Relaxed structures: ZrSiO4

Films of ZrSiO4 with (110) faces were cut to different thicknesses. Each has the bulk's composition, and bare surfaces. The in-plane lattice was held at the bulk's, and all atoms relaxed.

The (110) surface of ZrSiO4 (I41/amd), 4.7 Å film, relaxed in PBE (VASP):
12
Lattice="5.6019 0.0003 0 -2.3558 5.0825 0 0 0 17.0973" pbc="T T F"
O 4.234 1.099 6.414
O -0.988 3.983 6.414
Si -1.178 2.541 7.196
Zr 2.801 0 7.477
O 3.045 2.231 8.147
O 0.201 2.852 8.147
O 1.379 0.311 8.95
O 1.867 4.772 8.95
Zr 1.623 2.541 9.621
Si 0 0 9.902
O 0.19 1.442 10.683
O 3.056 3.641 10.683

The (110) surface of ZrSiO4 (I41/amd), 7.1 Å film, relaxed in PBE (VASP):
18
Lattice="5.6019 0.0003 0 -2.3558 5.0825 0 0 0 19.4578" pbc="T T F"
O 4.221 1.103 6.427
O -0.975 3.98 6.427
Si -1.178 2.541 7.233
Zr 2.801 0 7.467
O 3.067 2.234 8.193
O 0.18 2.849 8.193
O 1.328 0.432 8.872
O 1.918 4.651 8.872
Si 0 0 9.729
Zr 1.623 2.541 9.729
O -0.167 1.387 10.586
O 3.413 3.696 10.586
O 2.509 1.361 11.265
O 0.737 3.722 11.265
Zr -1.178 2.541 11.991
Si 2.801 0 12.225
O 4.021 0.789 13.031
O -0.775 4.294 13.031

The (110) surface of ZrSiO4 (I41/amd), 9.4 Å film, relaxed in PBE (VASP):
24
Lattice="5.6019 0.0003 0 -2.3558 5.0825 0 0 0 21.8183" pbc="T T F"
O 4.223 1.1 6.428
O -0.976 3.983 6.428
Si -1.178 2.541 7.228
Zr 2.801 0 7.47
O 3.062 2.239 8.183
O 0.184 2.844 8.183
O 1.332 0.432 8.884
O 1.914 4.651 8.884
Zr 1.623 2.541 9.715
Si 0 0 9.751
O -0.14 1.376 10.618
O 3.386 3.707 10.618
O 2.661 1.376 11.2
O 0.585 3.707 11.2
Si 2.801 0 12.068
Zr -1.178 2.541 12.103
O 4.133 0.432 12.935
O -0.887 4.651 12.935
O 0.261 2.239 13.636
O 2.985 2.844 13.636
Zr 0 0 14.348
Si 1.623 2.541 14.591
O 1.422 1.1 15.391
O 1.824 3.983 15.391
